Relaxed structures: Mg2GeSiO6

In Mg2GeSiO6, one Mg atom in 8 (site 2 of 2) was replaced by Cu or Sn. All runs used one cell of 40 atoms, in which the atoms and the lattice relaxed.

Cu substituting for Mg (site 2 of 2) in Mg2GeSiO6 (R3), 1 in 8, spin-polarized, relaxed in LDA (VASP):
{"group": "R3", "cell": {"a": 9.64, "c": 13.503}, "sites": [["Cu", "3a", 0, 0, 0.6394], ["Ge", "3a", 0, 0, 0.8451], ["Ge", "9b", 0.0008, 0.5013, 0.8457], ["Mg", "3a", 0, 0, 0.3603], ["Mg", "9b", 0.0005, 0.5003, 0.6426], ["Mg", "9b", 0.003, 0.5012, 0.3599], ["O", "9b", 0.0085, 0.1515, 0.2418], ["O", "9b", 0.0087, 0.6515, 0.242], ["O", "9b", 0.0141, 0.1906, 0.5755], ["O", "9b", 0.0204, 0.8531, 0.0897], ["O", "9b", 0.0216, 0.3542, 0.09], ["O", "9b", 0.1463, 0.6673, 0.0901], ["O", "9b", 0.1665, 0.1467, 0.7579], ["O", "9b", 0.1749, 0.4844, 0.5754], ["Si", "3a", 0, 0, 0.1556], ["Si", "9b", 0.0004, 0.5001, 0.1561]]}

Sn substituting for Mg (site 2 of 2) in Mg2GeSiO6 (R3), 1 in 8, relaxed in LDA (VASP):
{"group": "R3", "cell": {"a": 9.752, "c": 13.789}, "sites": [["Ge", "3a", 0, 0, 0.8485], ["Ge", "9b", 0.0052, 0.5028, 0.8422], ["Mg", "3a", 0, 0, 0.3595], ["Mg", "9b", 0.1659, 0.3337, 0.9725], ["Mg", "9b", 0.1683, 0.831, 0.6943], ["O", "9b", 0.0008, 0.3134, 0.42], ["O", "9b", 0.0065, 0.1485, 0.239], ["O", "9b", 0.0114, 0.6944, 0.5778], ["O", "9b", 0.0137, 0.2148, 0.5727], ["O", "9b", 0.0225, 0.8556, 0.0896], ["O", "9b", 0.1483, 0.6668, 0.0937], ["O", "9b", 0.1699, 0.1564, 0.7663], ["O", "9b", 0.1778, 0.0233, 0.91], ["Si", "3a", 0, 0, 0.1566], ["Si", "9b", 0.1666, 0.3362, 0.4904], ["Sn", "3a", 0, 0, 0.63]]}
